Relaxed structures from a DFT study of SiGe (F-43m) with Al on 1.56% of the Ge sites (3.7×10²⁰ cm⁻³); ordered alloy, periodic array of neutral dopants, at the undoped r2SCAN lattice

They can include metastable forms, forms that only their symmetry keeps from distorting, and reference structures, such as a clean host or a free molecule. Many lattices were held, and may come from another functional.

A doped cell (1 Al, 63 Ge and 64 Si atoms), relaxed in r2SCAN on the undoped crystal's lattice:
128
Lattice="0 11.0936 11.0936 11.0936 0 11.0936 11.0936 11.0936 0" pbc="T T T"
Al 0 0 0
Ge 2.776 2.776 0.015
Ge 5.547 5.547 0.001
Ge 8.317 8.317 0.015
Si 1.394 1.394 1.394
Si 4.164 4.164 1.382
Si 6.929 6.929 1.382
Si 9.699 9.699 1.394
Ge 2.776 0.015 2.776
Ge 0.015 2.776 2.776
Ge 5.544 2.774 2.774
Ge 2.774 5.544 2.774
Ge 8.32 5.549 2.774
Ge 5.549 8.32 2.774
Ge 11.078 8.317 2.776
Ge 8.317 11.078 2.776
Si 4.164 1.382 4.164
Si 1.382 4.164 4.164
Si 6.935 4.159 4.159
Si 4.159 6.935 4.159
Si 9.712 6.929 4.164
Si 6.929 9.712 4.164
Si 12.48 9.707 4.151
Si 9.707 12.48 4.151
Ge 5.547 0.001 5.547
Ge 2.774 2.774 5.544
Ge 8.32 2.774 5.549
Ge 0.001 5.547 5.547
Ge 5.547 5.547 5.547
Ge 11.092 5.547 5.547
Ge 2.774 8.32 5.549
Ge 8.32 8.32 5.544
Ge 13.864 8.323 5.545
Ge 5.547 11.092 5.547
Ge 11.094 11.094 5.542
Ge 8.323 13.864 5.545
Si 6.929 1.382 6.929
Si 4.159 4.159 6.935
Si 9.712 4.164 6.929
Si 1.382 6.929 6.929
Si 6.935 6.935 6.935
Si 12.481 6.933 6.933
Si 4.164 9.712 6.929
Si 9.708 9.708 6.932
Si 15.255 9.706 6.933
Si 6.933 12.481 6.933
Si 12.48 12.48 6.932
Si 9.706 15.255 6.933
Ge 8.317 0.015 8.317
Ge 5.549 2.774 8.32
Ge 11.078 2.776 8.317
Ge 2.774 5.549 8.32
Ge 8.32 5.544 8.32
Ge 13.864 5.545 8.323
Ge 0.015 8.317 8.317
Ge 5.544 8.32 8.32
Ge 11.093 8.32 8.32
Ge 16.642 8.323 8.323
Ge 2.776 11.078 8.317
Ge 8.32 11.093 8.32
Ge 13.868 11.094 8.32
Ge 5.545 13.864 8.323
Ge 11.094 13.868 8.32
Ge 8.323 16.642 8.323
Si 9.699 1.394 9.699
Si 6.929 4.164 9.712
Si 12.48 4.151 9.707
Si 4.164 6.929 9.712
Si 9.708 6.932 9.708
Si 15.255 6.933 9.706
Si 1.394 9.699 9.699
Si 6.932 9.708 9.708
Si 12.481 9.706 9.706
Si 18.036 9.707 9.707
Si 4.151 12.48 9.707
Si 9.706 12.481 9.706
Si 15.256 12.48 9.708
Si 6.933 15.255 9.706
Si 12.48 15.256 9.708
Si 9.707 18.036 9.707
Ge 8.317 2.776 11.078
Ge 5.547 5.547 11.092
Ge 11.094 5.542 11.094
Ge 2.776 8.317 11.078
Ge 8.32 8.32 11.093
Ge 13.868 8.32 11.094
Ge 5.542 11.094 11.094
Ge 11.094 11.094 11.094
Ge 16.645 11.094 11.094
Ge 8.32 13.868 11.094
Ge 13.868 13.868 11.093
Ge 11.094 16.645 11.094
Si 9.707 4.151 12.48
Si 6.933 6.933 12.481
Si 12.48 6.932 12.48
Si 4.151 9.707 12.48
Si 9.706 9.706 12.481
Si 15.256 9.708 12.48
Si 6.932 12.48 12.48
Si 12.481 12.481 12.481
Si 18.036 12.48 12.48
Si 9.708 15.256 12.48
Si 15.255 15.255 12.481
Si 12.48 18.036 12.48
Ge 8.323 5.545 13.864
Ge 5.545 8.323 13.864
Ge 11.094 8.32 13.868
Ge 8.32 11.094 13.868
Ge 13.868 11.093 13.868
Ge 11.093 13.868 13.868
Ge 16.642 13.864 13.864
Ge 13.864 16.642 13.864
Si 9.706 6.933 15.255
Si 6.933 9.706 15.255
Si 12.48 9.708 15.256
Si 9.708 12.48 15.256
Si 15.255 12.481 15.255
Si 12.481 15.255 15.255
Si 18.028 15.253 15.253
Si 15.253 18.028 15.253
Ge 8.323 8.323 16.642
Ge 11.094 11.094 16.645
Ge 13.864 13.864 16.642
Ge 16.64 16.64 16.64
Si 9.707 9.707 18.036
Si 12.48 12.48 18.036
Si 15.253 15.253 18.028
Si 18.028 18.028 18.028
